Relaxed structures: ZrNb2TiSi4

Hydrostatic pressure was applied to ZrNb2TiSi4. The atoms and the lattice relaxed at each pressure.

ZrNb2TiSi4 (started in Pmm2), at 2.5 GPa, relaxed in PBE (VASP):
{"group": "Pmmm", "cell": {"a": 3.645, "b": 4.588, "c": 7.596}, "sites": [["Nb", "1b", 0.5, 0, 0], ["Nb", "1e", 0, 0.5, 0], ["Si", "2q", 0, 0, 0.2442], ["Si", "2t", 0.5, 0.5, 0.2506], ["Ti", "1g", 0, 0.5, 0.5], ["Zr", "1d", 0.5, 0, 0.5]]}

ZrNb2TiSi4 (Pmm2), at 5 GPa, relaxed in PBE (VASP):
{"group": "Pmm2", "cell": {"a": 3.627, "b": 7.574, "c": 4.546}, "sites": [["Nb", "1a", 0, 0, 0.0507], ["Nb", "1c", 0.5, 0, 0.5507], ["Si", "2g", 0, 0.2445, 0.5506], ["Si", "2h", 0.5, 0.2507, 0.0508], ["Ti", "1b", 0, 0.5, 0.0508], ["Zr", "1d", 0.5, 0.5, 0.5509]]}

ZrNb2TiSi4 (Pmm2), at 10 GPa, relaxed in PBE (VASP):
{"group": "Pmm2", "cell": {"a": 3.595, "b": 7.535, "c": 4.474}, "sites": [["Nb", "1a", 0, 0, 0.0505], ["Nb", "1c", 0.5, 0, 0.5505], ["Si", "2g", 0, 0.2449, 0.5509], ["Si", "2h", 0.5, 0.2508, 0.0509], ["Ti", "1b", 0, 0.5, 0.0506], ["Zr", "1d", 0.5, 0.5, 0.5508]]}

ZrNb2TiSi4 (Pmm2), at 10 GPa, relaxed in MS2 (GPAW) (doubtful):
{"group": "Pmm2", "cell": {"a": 3.586, "b": 7.519, "c": 4.455}, "sites": [["Nb", "1a", 0, 0, 0.0506], ["Nb", "1c", 0.5, 0, 0.5507], ["Si", "2g", 0, 0.2447, 0.5506], ["Si", "2h", 0.5, 0.2504, 0.0509], ["Ti", "1b", 0, 0.5, 0.0508], ["Zr", "1d", 0.5, 0.5, 0.5509]]}
